Tetragonal NdFe4B4 from first principles

The starting structure is Materials Project mp-1106404.

VASP relaxed the atoms and the lattice in PBE, with PBE PAW potentials (B, Fe_pv, Nd_3), a 520 eV cutoff, Gaussian smearing of 0.1 eV and 4×4×7 k-points along the computed cell's own vectors. The spins are collinear and spin–orbit coupling is left out, so no moment has an orbital part. An atom's moment is the part within a sphere round it, so the atoms' moments needn't add up to the cell's. In a test, a search of spin orders like the one below ended with antiparallel spins for three in four known antiferromagnets, and with parallel ones for seven in eight ferromagnets.

Computing times, on virtual CPUs of a shared server
Method | k-points | Work | Runs | Total CPU time
PBE (VASP) | 4×4×7 | 1 cell of 18 atoms, relaxed | 4 | 54 min
A total includes any relaxation, mostly from another method's geometry, and further runs for band edges, spin states, other properties or references, whose cells and meshes can differ.

The 4f electrons of Nd are frozen in the core, as in Nd³⁺, so no computed moment includes theirs. By Hund's rules the free ion has 3.27 μB, from spin and orbit together, and a crystal's field can lower that. The PBE formation energy is against the pure elements, each relaxed by the same method, and has no fitted corrections. In a test on known compounds, such values lay typically 0.05 eV per atom from measured enthalpies, and over 0.18 in one case of ten. It doesn't show whether the crystal is stable against other compounds.

Net spin moment of the 18-atom cell, without the 4f electrons of Nd: PBE gives 1.23 μB
Formation energy: PBE gives −0.437 eV/atom
Volume: PBE gives 10.51 Å³ per atom

In PBE the state given has parallel spins, and no gap or one of under 0.1 eV. Its spins started with sizes of 3 μB on Fe. The crystal was first relaxed from a start with parallel spins, and two other patterns of signs were then tried at that geometry. The first state is the one given. The nearest other had no atom with a moment of 0.1 μB or more, with a net moment of 0.00 μB for this cell, and lay 1 meV per atom of Fe above it. So small a difference leaves the true order open. The relaxation kept the symmetry of the atoms and their starting spins. Any distortions of under 0.02 Å were then averaged out.

The crystal is tetragonal, P42/n (No. 86, origin choice 1), with a = 7.053 Å, c = 3.803 Å. These and the sites are of the conventional cell, and the computed one has 18 atoms.

Element | Site | Position | Spin moment in PBE, without the 4f electrons of Nd (μB)
B | 8g | 0.3343, 0.2013, 0.1054 | −0.01
Fe | 8g | 0.6119, 0.1320, 0.1068 | 0.17
Nd | 2a | 0, 0, 0 | −0.02